Cubic WIrGe2 from first principles

This crystal was built from WRuGe2 (Fm-3m; itself made from Nb2WRu by substitution) by replacing Ru by Ir.

The DFT code relaxed the cell in PBEsol, with the DFT code's soft PAW datasets, plane waves to 420 eV, Gaussian smearing of 0.1 eV. A copy was also relaxed with the machine-learned potential PET-MAD-S 1.6.

Computing times, on virtual CPUs of a shared Intel Xeon (Granite Rapids) server
Method | k-points | One run
PBEsol | 11×11×11 | 14 s on 1 CPU
r2SCAN | 11×11×11 | 10 s on 1 CPU
PET-MAD-S 1.6 | n/a | under 1 s on 1 CPU
One run is the wall time to compute the 4-atom cell from scratch, at fixed geometry with those k-points, plus any analysis of its bands, orbitals and charges, which differs between methods.

The plasma energy is the unscreened one, from the bands' slopes on the Fermi surface, which was sampled on a fine grid of its own, and not on the k-mesh. It is not the plasmon's energy, which is shifted by transitions between bands. Among metals that have been measured, Drude fits to optical data mostly come within 10% of such values for simple and noble metals. They are up to about 40% lower for transition metals and their compounds, and lower still for strongly correlated ones. Spin-orbit coupling can matter with Ir and W: in tests on metals with 5d elements, it lowered the plasma energy by 5% typically and 17% at most. The resistivity is only the part that phonons cause in a perfect, ordered crystal, by the Boltzmann equation with harmonic phonons and no thermal expansion. In tests, half of 39 compounds measured 1.2 to 2 times PBEsol's, in part from their defects. A third measured more, carbides often several times as much, and a few somewhat less. Spin-orbit coupling is left out, and can matter with Ir or W: in tests with Ta, W, Re, Ir and Pt, leaving it out put the resistivity 4 to 36% low.

Method | Formation energy (eV/atom) | Volume per atom (Å³) | Resistivity from phonons at 300 K (mean over directions), in μΩ cm | Drude plasma energy (mean over directions), in eV
PBEsol | 0.109 | 14.45 | 24.7 | 5.64
PET-MAD-S 1.6 | 0.215 | 14.53 | n/a | n/a

It has no band gap in PBEsol, and the states at the Fermi level are mainly W d and Ir d. r2SCAN in a DFT program disagrees on the resistivity from phonons at 300 K (mean over directions), giving 31.0 μΩ cm.

At 0 K, PBEsol finds no imaginary vibration in a supercell of 108 atoms. In PBEsol it is unstable against its elements.

The crystal is cubic (Fm-3m). Its primitive cell in POSCAR format:
WIrGe2
1.0
0 3.0686 3.0686
3.0686 0 3.0686
3.0686 3.0686 0
Ge Ir W
2 1 1
Direct
0.25 0.25 0.25
0.75 0.75 0.75
0.5 0.5 0.5
0 0 0